Relaxed structures: U2N3

In U2N3, one U atom in 12 was replaced by Zr, Hf or W. All runs used one cell of 30 atoms, in which the atoms and the lattice relaxed.

U2N3 (P-3m1), spin-polarized, relaxed in rVV10:
{"group": "P-3m1", "cell": {"a": 3.727, "c": 5.851}, "sites": [["N", "1a", 0, 0, 0], ["N", "2d", "1/3", "2/3", 0.6445], ["U", "2d", "1/3", "2/3", 0.2423]]}

Zr substituting for U in U2N3 (P-3m1), 1 in 12, spin-polarized, relaxed in PBEsol:
{"group": "P31m", "cell": {"a": 6.316, "c": 11.306}, "sites": [["N", "1a", 0, 0, 0.1799], ["N", "1a", 0, 0, 0.6763], ["N", "2b", "1/3", "2/3", 0.1762], ["N", "2b", "1/3", "2/3", 0.681], ["N", "3c", 0, 0.3334, 0.3197], ["N", "3c", 0, 0.3339, 0.8237], ["N", "3c", 0, 0.6652, 0.5001], ["N", "3c", 0, 0.679, 0.0048], ["U", "1a", 0, 0, 0.3799], ["U", "2b", "1/3", "2/3", 0.3785], ["U", "2b", "1/3", "2/3", 0.8805], ["U", "3c", 0, 0.3298, 0.1178], ["U", "3c", 0, 0.3333, 0.6213], ["Zr", "1a", 0, 0, 0.8689]]}

Zr substituting for U in U2N3 (P-3m1), 1 in 12, spin-polarized, relaxed in rVV10:
{"group": "P31m", "cell": {"a": 6.43, "c": 11.672}, "sites": [["N", "1a", 0, 0, 0.1791], ["N", "1a", 0, 0, 0.6769], ["N", "2b", "1/3", "2/3", 0.1751], ["N", "2b", "1/3", "2/3", 0.6795], ["N", "3c", 0, 0.3316, 0.825], ["N", "3c", 0, 0.3337, 0.3208], ["N", "3c", 0, 0.6656, 0.5003], ["N", "3c", 0, 0.679, 0.0056], ["U", "1a", 0, 0, 0.3787], ["U", "2b", "1/3", "2/3", 0.3775], ["U", "2b", "1/3", "2/3", 0.8791], ["U", "3c", 0, 0.3296, 0.1181], ["U", "3c", 0, 0.3331, 0.622], ["Zr", "1a", 0, 0, 0.8678]]}

Hf substituting for U in U2N3 (P-3m1), 1 in 12, spin-polarized, relaxed in PBEsol:
{"group": "P31m", "cell": {"a": 6.313, "c": 11.298}, "sites": [["Hf", "1a", 0, 0, 0.8685], ["N", "1a", 0, 0, 0.1801], ["N", "1a", 0, 0, 0.6773], ["N", "2b", "1/3", "2/3", 0.1754], ["N", "2b", "1/3", "2/3", 0.6816], ["N", "3c", 0, 0.3318, 0.8246], ["N", "3c", 0, 0.3335, 0.3194], ["N", "3c", 0, 0.6653, 0.5003], ["N", "3c", 0, 0.6819, 0.0045], ["U", "1a", 0, 0, 0.3797], ["U", "2b", "1/3", "2/3", 0.3783], ["U", "2b", "1/3", "2/3", 0.8806], ["U", "3c", 0, 0.3293, 0.1173], ["U", "3c", 0, 0.3331, 0.6215]]}

Hf substituting for U in U2N3 (P-3m1), 1 in 12, spin-polarized, relaxed in rVV10:
{"group": "P31m", "cell": {"a": 6.427, "c": 11.664}, "sites": [["Hf", "1a", 0, 0, 0.8674], ["N", "1a", 0, 0, 0.1793], ["N", "1a", 0, 0, 0.678], ["N", "2b", "1/3", "2/3", 0.1745], ["N", "2b", "1/3", "2/3", 0.6799], ["N", "3c", 0, 0.3296, 0.8258], ["N", "3c", 0, 0.3339, 0.3205], ["N", "3c", 0, 0.6659, 0.5005], ["N", "3c", 0, 0.6815, 0.0054], ["U", "1a", 0, 0, 0.3785], ["U", "2b", "1/3", "2/3", 0.3772], ["U", "2b", "1/3", "2/3", 0.8791], ["U", "3c", 0, 0.3292, 0.1175], ["U", "3c", 0, 0.3329, 0.622]]}

W substituting for U in U2N3 (P-3m1), 1 in 12, spin-polarized, relaxed in PBEsol:
{"group": "P31m", "cell": {"a": 6.305, "c": 11.461}, "sites": [["N", "1a", 0, 0, 0.1764], ["N", "1a", 0, 0, 0.6669], ["N", "2b", "1/3", "2/3", 0.182], ["N", "2b", "1/3", "2/3", 0.6835], ["N", "3c", 0, 0.3078, 0.829], ["N", "3c", 0, 0.3307, 0.3198], ["N", "3c", 0, 0.6391, 0.0153], ["N", "3c", 0, 0.663, 0.5003], ["U", "1a", 0, 0, 0.3793], ["U", "2b", "1/3", "2/3", 0.3762], ["U", "2b", "1/3", "2/3", 0.8796], ["U", "3c", 0, 0.3315, 0.1186], ["U", "3c", 0, 0.3394, 0.6174], ["W", "1a", 0, 0, 0.8333]]}

W substituting for U in U2N3 (P-3m1), 1 in 12, spin-polarized, relaxed in rVV10:
{"group": "P31m", "cell": {"a": 6.428, "c": 11.894}, "sites": [["N", "1a", 0, 0, 0.1735], ["N", "1a", 0, 0, 0.6655], ["N", "2b", "1/3", "2/3", 0.1831], ["N", "2b", "1/3", "2/3", 0.6823], ["N", "3c", 0, 0.3006, 0.8317], ["N", "3c", 0, 0.3297, 0.3212], ["N", "3c", 0, 0.6268, 0.018], ["N", "3c", 0, 0.6631, 0.5009], ["U", "1a", 0, 0, 0.378], ["U", "2b", "1/3", "2/3", 0.374], ["U", "2b", "1/3", "2/3", 0.8794], ["U", "3c", 0, 0.3327, 0.1196], ["U", "3c", 0, 0.3418, 0.6152], ["W", "1a", 0, 0, 0.8255]]}
